Relaxed structures: LaAu3Ge

In LaAu3Ge, one Ge atom in 7 was replaced by Al or Sb. All runs used one cell of 35 atoms, in which the atoms and the lattice relaxed.

LaAu3Ge (P1), relaxed in PBEsol:
35
Lattice="4.3449 6.4592 4.3291 8.0332 -3.2727 4.3289 2.275 3.2646 -8.8035" pbc="T T T"
Au 4.427 4.635 -6.771
Au 2.334 3.263 -5.386
Au 5.994 6.497 -5.428
La 6.619 3.243 -4.46
Ge 10.891 3.219 -3.299
Ge 7.217 6.468 -3.278
Ge 3.557 3.234 -3.237
Au 5.126 1.378 -2.38
Au 8.787 1.846 -2.394
Au 8.786 4.612 -2.422
Au 5.113 5.095 -2.373
Au 8.773 8.329 -2.414
Au 1.453 1.862 -2.331
Au 10.353 6.473 -1.078
Au 3.034 0.006 -0.995
Au 6.693 3.24 -1.036
La 14.638 6.453 -0.152
La 7.319 -0.014 -0.068
La 10.978 3.219 -0.11
La 7.304 6.469 -0.089
La 3.645 3.235 -0.048
Ge 7.916 3.211 1.113
Ge 11.576 6.444 1.072
Ge 4.256 -0.022 1.155
Au 13.145 4.588 1.928
Au 5.826 -1.879 2.011
Au 9.485 1.355 1.97
Au 5.813 1.839 2.018
Au 5.811 4.604 1.991
Au 9.472 5.072 1.977
Au 11.053 3.216 3.313
Au 7.393 -0.017 3.355
La 8.004 3.212 4.302
Ge 12.275 3.188 5.463
Au 10.172 1.815 6.368

Al substituting for Ge in LaAu3Ge (P1), 1 in 7, relaxed in PBEsol:
35
Lattice="4.5896 6.5683 4.3564 8.3536 -3.1518 4.2268 2.2175 3.1008 -8.3462" pbc="T T T"
Au 4.51 4.517 -6.513
Au 2.39 3.198 -5.114
Au 6.062 6.296 -4.967
La 6.693 2.999 -4.112
La 6.714 9.49 -4.02
Ge 3.692 3.121 -2.983
Ge 7.444 6.434 -2.891
Au 9.074 1.835 -2.284
Au 5.246 5.064 -2.264
Au 1.465 1.886 -2.078
Au 9.175 8.35 -2.103
Au 9.022 4.575 -1.966
Au 5.18 1.311 -1.633
Au 6.837 3.285 -0.776
Au 10.681 6.463 -0.716
La 7.746 0.161 0.105
La 11.381 3.227 0.139
La 3.762 3.487 0.115
La 7.7 6.635 0.234
Al 4.518 0.141 0.957
Ge 8.343 3.348 1.188
Ge 12.052 6.464 1.369
Au 6.091 4.617 1.969
Au 5.981 1.877 2.062
Au 9.837 5.229 2.104
Au 9.826 1.454 2.216
Au 13.65 4.632 2.436
Au 7.502 -0.041 3.362
Au 11.357 3.367 3.504
Au 7.48 6.414 3.51
La 8.282 3.282 4.31
Ge 9.022 0.192 5.328
Ge 12.953 3.457 5.415
Au 10.556 4.786 6.121
Au 10.675 2.043 6.435

Sb substituting for Ge in LaAu3Ge (P1), 1 in 7, relaxed in PBEsol:
35
Lattice="4.4232 6.4818 4.3542 8.1386 -3.2586 4.3544 2.263 3.256 -8.7709" pbc="T T T"
Au 4.393 4.64 -6.531
Au 6.053 6.545 -5.388
Au 2.261 3.226 -5.304
La 6.712 3.265 -4.352
Ge 7.306 6.46 -3.258
Ge 11.008 3.216 -3.165
Ge 3.627 3.274 -3.231
Au 1.443 1.883 -2.463
Au 5.179 1.399 -2.34
Au 8.852 1.848 -2.313
Au 8.889 4.612 -2.346
Au 5.172 5.123 -2.288
Au 8.793 8.313 -2.294
Au 6.725 3.251 -0.962
Au 10.463 6.486 -1.011
La 7.409 6.47 -0.088
La 0.049 0.039 0.002
La 7.386 -0.009 -0.02
La 3.615 3.193 -0.041
La 11.134 3.275 -0.029
Sb 4.282 -0.01 1.085
Ge 8.043 3.244 1.136
Ge 11.736 6.476 1.122
Au 5.807 4.588 1.841
Au 13.32 4.623 1.948
Au 9.619 1.38 1.972
Au 9.609 5.106 1.996
Au 6.006 1.883 2.225
Au 5.995 -1.899 2.252
Au 7.388 6.447 3.139
Au 11.164 3.24 3.331
Au 7.583 -0.006 3.435
La 8.147 3.227 4.359
Ge 12.423 3.232 5.449
Au 10.317 1.846 6.366
